Relaxed structures: BaCu2HfSe4

In BaCu2HfSe4, every Se atom was replaced by S or Te. Each began in the structure of BaCu2HfSe4, and the atoms and the lattice relaxed within its symmetry.

BaCu2HfSe4 (I222), relaxed in rMS-RPBEl (VASP):
{"group": "I222", "cell": {"a": 6.391, "b": 8.103, "c": 8.709}, "sites": [["Ba", "2a", 0, 0, 0], ["Cu", "4j", 0, 0.5, 0.142], ["Hf", "2c", 0, 0, 0.5], ["Se", "8k", 0.2218, 0.1787, 0.3255]]}

BaCu2HfS4 (I222), relaxed in PBEsol (our DFT code):
{"group": "I222", "cell": {"a": 6.039, "b": 7.334, "c": 8.197}, "sites": [["Ba", "2a", 0, 0, 0], ["Cu", "4j", 0, 0.5, 0.151], ["Hf", "2c", 0, 0, 0.5], ["S", "8k", 0.2213, 0.1849, 0.3222]]}

BaCu2HfS4 (I222), relaxed in rMS-RPBEl (VASP):
{"group": "I222", "cell": {"a": 6.152, "b": 7.757, "c": 8.426}, "sites": [["Ba", "2a", 0, 0, 0], ["Cu", "4j", 0, 0.5, 0.1486], ["Hf", "2c", 0, 0, 0.5], ["S", "8k", 0.2218, 0.1741, 0.3272]]}

BaCu2HfTe4 (I222), unstable to distortion according to a learned potential, relaxed in PBEsol (our DFT code):
{"group": "I222", "cell": {"a": 6.762, "b": 8.247, "c": 8.898}, "sites": [["Ba", "2a", 0, 0, 0], ["Cu", "4j", 0, 0.5, 0.135], ["Hf", "2c", 0, 0, 0.5], ["Te", "8k", 0.2257, 0.1924, 0.3182]]}

BaCu2HfTe4 (I222), unstable to distortion according to a learned potential, relaxed in rMS-RPBEl (VASP):
{"group": "I222", "cell": {"a": 6.829, "b": 8.687, "c": 9.203}, "sites": [["Ba", "2a", 0, 0, 0], ["Cu", "4j", 0, 0.5, 0.1313], ["Hf", "2c", 0, 0, 0.5], ["Te", "8k", 0.2267, 0.1823, 0.3233]]}

BaCu2HfS4 (I222), held on the lattice of BaCu2HfSe4, relaxed in r2SCAN (our DFT code):
{"group": "I222", "cell": {"a": 6.414, "b": 7.864, "c": 8.622}, "sites": [["Ba", "2a", 0, 0, 0], ["Cu", "4j", 0, 0.5, 0.1446], ["Hf", "2c", 0, 0, 0.5], ["S", "8k", 0.2253, 0.1644, 0.331]]}

BaCu2HfS4 (I222), held on the lattice of BaCu2HfSe4, relaxed in PBEsol (our DFT code):
{"group": "I222", "cell": {"a": 6.287, "b": 7.671, "c": 8.477}, "sites": [["Ba", "2a", 0, 0, 0], ["Cu", "4j", 0, 0.5, 0.1458], ["Hf", "2c", 0, 0, 0.5], ["S", "8k", 0.2248, 0.1706, 0.3277]]}

BaCu2HfS4 (I222), held on the lattice of BaCu2HfSe4, relaxed in rMS-RPBEl (VASP):
{"group": "I222", "cell": {"a": 6.378, "b": 8.064, "c": 8.812}, "sites": [["Ba", "2a", 0, 0, 0], ["Cu", "4j", 0, 0.5, 0.1427], ["Hf", "2c", 0, 0, 0.5], ["S", "8k", 0.2234, 0.1618, 0.3335]]}
